Hexagonal Mg3Pd2PtGa3 from first principles

This crystal was derived from Mg3Pd2AuGa3 (P-62m) by replacing Au by Pt.

Method
We optimised the atoms and lattice with plane-wave r2SCAN in our DFT code, keeping the symmetry. For comparison we relaxed it with PBEsol (our DFT code) and AM05 (VASP).

Computing times, on virtual CPUs of a shared Intel Xeon server
Method | k-points | One run
r2SCAN (our DFT code) | 5×5×10 | 96 s on 1 CPU
PBEsol (our DFT code) | 5×5×10 | 59 s on 1 CPU
AM05 (VASP) | 5×5×10 | not given
OFR2 (VASP) | 5×5×10 | not given
One run is the wall time to compute the 9-atom cell from scratch, at fixed geometry with those k-points, plus any analysis of its bands, orbitals and charges, which differs between methods.

The density of states is a broadened average over interpolated bands, and can be 20% or more from the value at the Fermi level itself.

Properties
Property | Method and value
Formation energy (eV/atom) | r2SCAN gives −0.621, PBEsol gives −0.612, AM05 gives −0.596
Volume per atom (Å³) | r2SCAN gives 16.63, PBEsol gives 16.31, AM05 gives 16.24
Bulk modulus (GPa) | PBEsol gives 96
Density of states at E_F (states/eV per atom) | r2SCAN gives 0.38, PBEsol gives 0.40, AM05 gives 0.40
Highest phonon at Γ (cm⁻¹) | PBEsol gives 268

It has no band gap in r2SCAN.

Stability
At 0 K, PBEsol finds an imaginary vibration in a supercell of 144 atoms, which may only come from too few k-points, though PBEsol in the program VASP finds no imaginary vibration at the zone centre.

Structure
The crystal is hexagonal (P-62m). Its primitive cell in fractional coordinates:
a, b, c = 7.1, 7.1, 3.429 Å; α, β, γ = 90°, 90°, 120°
Mg 0 0.6079 0
Mg 0.6079 0 0
Mg 0.3921 0.3921 0
Ga 0 0.2744 0.5
Ga 0.2744 0 0.5
Ga 0.7256 0.7256 0.5
Pd 0.6667 0.3333 0.5
Pd 0.3333 0.6667 0.5
Pt 0 0 0